Relaxed structures: MgScYO4

Hydrostatic pressure was applied to MgScYO4. The atoms and the lattice relaxed at each pressure.

MgScYO4 (Aem2), unstable to distortion according to a learned potential, relaxed in PBE:
{"group": "Aem2", "cell": {"a": 5.458, "b": 5.51, "c": 11.456}, "sites": [["Mg", "4c", 0.258, 0.25, 0.7587], ["O", "4a", 0, 0, 0.3057], ["O", "4b", 0.5, 0, 0.2033], ["O", "4c", 0.1365, 0.25, 0.5604], ["O", "4c", 0.398, 0.25, 0.9266], ["Sc", "4c", 0.2352, 0.25, 0.3959], ["Y", "4c", 0.2633, 0.25, 0.0994]]}

MgScYO4 (Aem2), at 3 GPa, relaxed in PBE:
{"group": "Aem2", "cell": {"a": 5.44, "b": 5.417, "c": 11.308}, "sites": [["Mg", "4c", 0.2559, 0.25, 0.7425], ["O", "4a", 0, 0, 0.1981], ["O", "4b", 0.5, 0, 0.2931], ["O", "4c", 0.1426, 0.25, 0.9395], ["O", "4c", 0.3907, 0.25, 0.5725], ["Sc", "4c", 0.2427, 0.25, 0.106], ["Y", "4c", 0.2572, 0.25, 0.3982]]}

MgScYO4 (Aem2), at 6 GPa, relaxed in PBE:
{"group": "Aem2", "cell": {"a": 5.422, "b": 5.345, "c": 11.193}, "sites": [["Mg", "4c", 0.2544, 0.25, 0.7433], ["O", "4a", 0, 0, 0.2009], ["O", "4b", 0.5, 0, 0.2904], ["O", "4c", 0.1472, 0.25, 0.9394], ["O", "4c", 0.3853, 0.25, 0.572], ["Sc", "4c", 0.2483, 0.25, 0.1074], ["Y", "4c", 0.2526, 0.25, 0.3966]]}

MgScYO4 (Aem2), at 12 GPa, relaxed in PBE:
{"group": "Aem2", "cell": {"a": 5.387, "b": 5.233, "c": 11.021}, "sites": [["Mg", "4c", 0.2526, 0.25, 0.7444], ["O", "4a", 0, 0, 0.2046], ["O", "4b", 0.5, 0, 0.2864], ["O", "4c", 0.1538, 0.25, 0.9392], ["O", "4c", 0.3777, 0.25, 0.5714], ["Sc", "4c", 0.256, 0.25, 0.1095], ["Y", "4c", 0.2464, 0.25, 0.3945]]}
